Relaxed structures: WNb3S7Se

One point defect at a time was put into WNb3S7Se: S vacancy (site 3 of 7); S vacancy (site 6 of 7); W-on-Nb antisite (site 3 of 3). The perfect cell has 36 atoms. Its lattice was held, and the atoms relaxed.

A neutral S vacancy (site 3 of 7) in WNb3S7Se (P3m1), 36-atom cell, relaxed in PBE+D3(BJ) (VASP):
{"group": "P31m", "cell": {"a": 5.674, "c": 24.131}, "sites": [["Nb", "1a", 0, 0, 0.3693], ["Nb", "2b", "1/3", "2/3", 0.3699], ["Nb", "3c", 0, 0.3333, 0.6281], ["Nb", "3c", 0, 0.3684, 0.1259], ["S", "1a", 0, 0, 0.1705], ["S", "1a", 0, 0, 0.5629], ["S", "1a", 0, 0, 0.6934], ["S", "2b", "1/3", "2/3", 0.0582], ["S", "2b", "1/3", "2/3", 0.1932], ["S", "2b", "1/3", "2/3", 0.5629], ["S", "2b", "1/3", "2/3", 0.6934], ["S", "3c", 0, 0.333, 0.9394], ["S", "3c", 0, 0.3334, 0.8125], ["S", "3c", 0, 0.3337, 0.3056], ["Se", "3c", 0, 0.3328, 0.4426], ["W", "1a", 0, 0, 0.8759], ["W", "2b", "1/3", "2/3", 0.876]]}

A neutral S vacancy (site 6 of 7) in WNb3S7Se (P3m1), 36-atom cell, relaxed in PBE+D3(BJ) (VASP):
{"group": "P31m", "cell": {"a": 5.674, "c": 24.131}, "sites": [["Nb", "1a", 0, 0, 0.1229], ["Nb", "1a", 0, 0, 0.6283], ["Nb", "2b", "1/3", "2/3", 0.1232], ["Nb", "2b", "1/3", "2/3", 0.6286], ["Nb", "3c", 0, 0.6667, 0.3691], ["S", "1a", 0, 0, 0.3052], ["S", "1a", 0, 0, 0.816], ["S", "2b", "1/3", "2/3", 0.3052], ["S", "2b", "1/3", "2/3", 0.812], ["S", "2b", "1/3", "2/3", 0.9394], ["S", "3c", 0, 0.6664, 0.5633], ["S", "3c", 0, 0.6667, 0.0578], ["S", "3c", 0, 0.6669, 0.1882], ["S", "3c", 0, 0.6672, 0.6939], ["Se", "1a", 0, 0, 0.4422], ["Se", "2b", "1/3", "2/3", 0.4422], ["W", "3c", 0, 0.663, 0.876]]}

A neutral W-on-Nb antisite (site 3 of 3) in WNb3S7Se (P3m1), 36-atom cell, relaxed in PBE+D3(BJ) (VASP):
{"group": "P31m", "cell": {"a": 5.674, "c": 24.131}, "sites": [["Nb", "1a", 0, 0, 0.1239], ["Nb", "2b", "1/3", "2/3", 0.1239], ["Nb", "2b", "1/3", "2/3", 0.6281], ["Nb", "3c", 0, 0.6666, 0.3691], ["S", "1a", 0, 0, 0.3053], ["S", "1a", 0, 0, 0.8123], ["S", "1a", 0, 0, 0.9392], ["S", "2b", "1/3", "2/3", 0.3053], ["S", "2b", "1/3", "2/3", 0.8123], ["S", "2b", "1/3", "2/3", 0.9392], ["S", "3c", 0, 0.6666, 0.189], ["S", "3c", 0, 0.6667, 0.0586], ["S", "3c", 0, 0.6737, 0.6926], ["S", "3c", 0, 0.6737, 0.5638], ["Se", "1a", 0, 0, 0.4423], ["Se", "2b", "1/3", "2/3", 0.4423], ["W", "1a", 0, 0, 0.6281], ["W", "3c", 0, 0.6666, 0.8757]]}
